Relaxed structures: GeSi5

One point defect at a time was put into GeSi5: Si vacancy (site 4 of 5); Si-on-Ge antisite. The perfect cell has 48 atoms. Its lattice was held, and the atoms relaxed.

GeSi5 (P63mc), relaxed in HSE06 (VASP):
{"group": "P6_3mc", "cell": {"a": 3.852, "c": 19.092}, "sites": [["Ge", "2b", "1/3", "2/3", 0.0211], ["Si", "2b", "1/3", "2/3", 0.1474], ["Si", "2b", "1/3", "2/3", 0.3535], ["Si", "2b", "1/3", "2/3", 0.4773], ["Si", "2b", "1/3", "2/3", 0.6883], ["Si", "2b", "1/3", "2/3", 0.8124]]}

GeSi5 (P63mc), relaxed in r2SCAN (VASP):
{"group": "P6_3mc", "cell": {"a": 3.854, "c": 19.12}, "sites": [["Ge", "2b", "1/3", "2/3", 0.9789], ["Si", "2b", "1/3", "2/3", 0.1877], ["Si", "2b", "1/3", "2/3", 0.3117], ["Si", "2b", "1/3", "2/3", 0.5226], ["Si", "2b", "1/3", "2/3", 0.6464], ["Si", "2b", "1/3", "2/3", 0.8527]]}

A neutral Si vacancy (site 4 of 5) in GeSi5 (P63mc), 48-atom cell, relaxed in HSE06 (VASP) (doubtful: the cell, or its vacuum, may be too small for this result):
47
Lattice="7.7036 0 0 -3.8518 6.6715 0 0 0 19.0917" pbc="T T T"
Ge -1.904 5.569 0.349
Ge 3.939 2.239 0.424
Ge 1.985 5.624 0.424
Ge 0.062 2.257 0.453
Si -1.868 5.59 2.741
Si 4.035 2.248 2.864
Si 0.136 2.3 2.903
Si 2.04 5.702 2.864
Si 2.084 1.125 3.538
Si 0.093 4.574 3.538
Si 3.92 4.484 3.579
Si 5.981 1.227 3.864
Si 2.632 0.688 5.745
Si -0.012 5.267 5.745
Si 3.81 4.421 5.933
Si 6.139 1.318 6.432
Si 3.993 2.238 6.828
Si -2.047 5.487 6.841
Si 2.011 5.67 6.828
Si -0.347 2.021 8.725
Si 3.665 2.16 9.139
Si 1.78 5.425 9.139
Si -2.049 5.485 9.152
Ge 1.653 1.083 9.796
Ge -0.159 4.222 9.796
Ge 5.573 0.991 9.951
Ge 3.728 4.373 9.98
Si 1.795 1.077 12.262
Si -0.093 4.348 12.262
Si 5.687 1.057 12.354
Si 3.774 4.4 12.374
Si -0.089 2.17 13.135
Si 3.745 2.164 13.098
Si -1.984 5.523 13.086
Si 1.823 5.493 13.098
Si -0.018 2.21 15.502
Si 3.818 2.2 15.478
Si -1.939 5.549 15.484
Si 1.89 5.538 15.478
Si 1.91 1.102 16.302
Si 5.761 1.099 16.27
Si -0.014 4.434 16.302
Si 3.829 4.432 16.258
Si 5.848 1.15 18.637
Si 3.87 4.455 18.635
Si 1.98 1.141 18.677
Si 0.055 4.476 18.677

A neutral Si vacancy (site 4 of 5) in GeSi5 (P63mc), 48-atom cell, relaxed in PBEsol (GPAW) (doubtful: the cell, or its vacuum, may be too small for this result):
47
Lattice="7.7148 0 0 -3.8574 6.6812 0 0 0 19.1244" pbc="T T T"
Ge -1.907 5.577 0.347
Ge 3.953 2.242 0.429
Ge 1.992 5.638 0.429
Ge 0.066 2.262 0.457
Si -1.87 5.599 2.748
Si 4.049 2.246 2.876
Si 0.132 2.301 2.91
Si 2.043 5.72 2.876
Si 2.088 1.13 3.542
Si 0.096 4.579 3.542
Si 3.925 4.49 3.578
Si 5.989 1.228 3.891
Si 2.629 0.691 5.76
Si -0.013 5.268 5.76
Si 3.805 4.421 5.934
Si 6.165 1.329 6.447
Si 4.004 2.241 6.84
Si 2.017 5.684 6.84
Si -2.062 5.488 6.86
Si -0.36 2.016 8.717
Si 3.66 2.166 9.154
Si 1.78 5.423 9.154
Si -2.047 5.496 9.178
Ge 1.636 1.093 9.811
Ge -0.161 4.206 9.811
Ge 5.569 0.985 9.965
Ge 3.738 4.382 10.006
Si 1.796 1.079 12.28
Si -0.094 4.352 12.28
Si 5.698 1.06 12.374
Si 3.779 4.406 12.405
Si 3.75 2.163 13.116
Si -1.985 5.532 13.106
Si 1.822 5.502 13.116
Si -0.088 2.174 13.162
Si -0.017 2.214 15.532
Si 3.826 2.203 15.499
Si 1.894 5.548 15.499
Si -1.937 5.56 15.509
Si 1.916 1.106 16.33
Si 5.768 1.1 16.292
Si -0.01 4.442 16.33
Si 3.837 4.439 16.278
Si 1.989 1.147 18.71
Si 5.864 1.156 18.66
Si 0.062 4.485 18.71
Si 3.873 4.46 18.668

A neutral Si vacancy (site 4 of 5) in GeSi5 (P63mc), 48-atom cell, relaxed in r2SCAN (VASP) (doubtful: the cell, or its vacuum, may be too small for this result):
47
Lattice="7.7071 0 0 -3.8536 6.6746 0 0 0 19.1201" pbc="T T T"
Ge 3.942 2.241 0.424
Ge -1.903 5.573 0.35
Ge 1.987 5.626 0.424
Ge 0.066 2.26 0.452
Si -1.868 5.593 2.743
Si 4.037 2.249 2.865
Si 0.143 2.305 2.901
Si 2.042 5.704 2.865
Si 2.087 1.126 3.545
Si 0.094 4.578 3.545
Si 3.921 4.486 3.583
Si 5.989 1.23 3.854
Si 2.618 0.683 5.76
Si -0.024 5.259 5.76
Si 3.799 4.416 5.94
Si 6.141 1.318 6.426
Si 3.988 2.233 6.837
Si 2.003 5.67 6.837
Si -2.06 5.482 6.854
Si -0.34 2.026 8.755
Si 3.668 2.163 9.152
Si 1.783 5.428 9.152
Si -2.049 5.489 9.168
Ge 1.658 1.083 9.817
Ge -0.158 4.227 9.817
Ge 5.575 0.991 9.967
Ge 3.732 4.377 9.997
Si 1.798 1.076 12.284
Si -0.093 4.352 12.284
Si 5.689 1.057 12.368
Si 3.774 4.401 12.39
Si 3.75 2.165 13.119
Si -1.987 5.524 13.106
Si 1.825 5.498 13.119
Si -0.089 2.17 13.153
Si -0.018 2.212 15.523
Si 3.823 2.201 15.5
Si 1.894 5.544 15.5
Si -1.938 5.553 15.506
Si 1.913 1.105 16.324
Si 5.765 1.101 16.298
Si -0.011 4.438 16.324
Si 3.832 4.434 16.283
Si 1.983 1.143 18.704
Si 5.853 1.151 18.668
Si 0.057 4.479 18.704
Si 3.873 4.458 18.668

A neutral Si-on-Ge antisite in GeSi5 (P63mc), 48-atom cell, relaxed in HSE06 (VASP):
{"group": "P3m1", "cell": {"a": 7.704, "c": 19.092}, "sites": [["Ge", "1c", "2/3", "1/3", 0.5211], ["Ge", "3d", 0.1667, 0.3335, 0.5211], ["Ge", "3d", 0.5, 0, 0.0211], ["Si", "1a", 0, 0, 0.0208], ["Si", "1a", 0, 0, 0.1454], ["Si", "1a", 0, 0, 0.3536], ["Si", "1a", 0, 0, 0.4774], ["Si", "1a", 0, 0, 0.6882], ["Si", "1a", 0, 0, 0.8122], ["Si", "1c", "2/3", "1/3", 0.1883], ["Si", "1c", "2/3", "1/3", 0.3123], ["Si", "1c", "2/3", "1/3", 0.6476], ["Si", "1c", "2/3", "1/3", 0.8537], ["Si", "1c", "2/3", "1/3", 0.9774], ["Si", "3d", 0, 0.5, 0.4771], ["Si", "3d", 0.0001, 0.5, 0.6886], ["Si", "3d", 0.0002, 0.5001, 0.3533], ["Si", "3d", 0.0002, 0.5001, 0.8128], ["Si", "3d", 0.1647, 0.3294, 0.9779], ["Si", "3d", 0.1663, 0.3326, 0.1878], ["Si", "3d", 0.1663, 0.3327, 0.854], ["Si", "3d", 0.1664, 0.3329, 0.312], ["Si", "3d", 0.1667, 0.3335, 0.6475], ["Si", "3d", 0.5, 0, 0.1474]]}

A neutral Si-on-Ge antisite in GeSi5 (P63mc), 48-atom cell, relaxed in PBEsol (GPAW):
{"group": "P3m1", "cell": {"a": 7.715, "c": 19.124}, "sites": [["Ge", "1c", "2/3", "1/3", 0.5212], ["Ge", "3d", 0.1668, 0.3335, 0.5211], ["Ge", "3d", 0.5, 0.0001, 0.0212], ["Si", "1a", 0, 0, 0.0209], ["Si", "1a", 0, 0, 0.1453], ["Si", "1a", 0, 0, 0.3536], ["Si", "1a", 0, 0, 0.4773], ["Si", "1a", 0, 0, 0.6882], ["Si", "1a", 0, 0, 0.8122], ["Si", "1c", "2/3", "1/3", 0.1882], ["Si", "1c", "2/3", "1/3", 0.3123], ["Si", "1c", "2/3", "1/3", 0.6477], ["Si", "1c", "2/3", "1/3", 0.8537], ["Si", "1c", "2/3", "1/3", 0.9773], ["Si", "3d", 0, 0.5, 0.1475], ["Si", "3d", 0.0001, 0.5, 0.6886], ["Si", "3d", 0.0001, 0.5001, 0.3532], ["Si", "3d", 0.0002, 0.5001, 0.8128], ["Si", "3d", 0.1646, 0.3291, 0.9779], ["Si", "3d", 0.1663, 0.3325, 0.1878], ["Si", "3d", 0.1663, 0.3327, 0.854], ["Si", "3d", 0.1664, 0.3328, 0.312], ["Si", "3d", 0.1668, 0.3335, 0.6476], ["Si", "3d", 0.5, 0, 0.477]]}

A neutral Si-on-Ge antisite in GeSi5 (P63mc), 48-atom cell, relaxed in r2SCAN (VASP):
{"group": "P3m1", "cell": {"a": 7.707, "c": 19.12}, "sites": [["Ge", "1c", "2/3", "1/3", 0.5211], ["Ge", "3d", 0.1667, 0.3335, 0.5211], ["Ge", "3d", 0.5, 0.0001, 0.0212], ["Si", "1a", 0, 0, 0.0208], ["Si", "1a", 0, 0, 0.1453], ["Si", "1a", 0, 0, 0.3537], ["Si", "1a", 0, 0, 0.4774], ["Si", "1a", 0, 0, 0.6882], ["Si", "1a", 0, 0, 0.8122], ["Si", "1c", "2/3", "1/3", 0.1882], ["Si", "1c", "2/3", "1/3", 0.3123], ["Si", "1c", "2/3", "1/3", 0.6475], ["Si", "1c", "2/3", "1/3", 0.8538], ["Si", "1c", "2/3", "1/3", 0.9775], ["Si", "3d", 0, 0.5, 0.1473], ["Si", "3d", 0, 0.5, 0.4772], ["Si", "3d", 0.0001, 0.5, 0.6885], ["Si", "3d", 0.0001, 0.5001, 0.3534], ["Si", "3d", 0.0002, 0.5001, 0.8127], ["Si", "3d", 0.1648, 0.3296, 0.978], ["Si", "3d", 0.1663, 0.3326, 0.1878], ["Si", "3d", 0.1664, 0.3328, 0.854], ["Si", "3d", 0.1665, 0.3329, 0.312], ["Si", "3d", 0.1667, 0.3335, 0.6473]]}
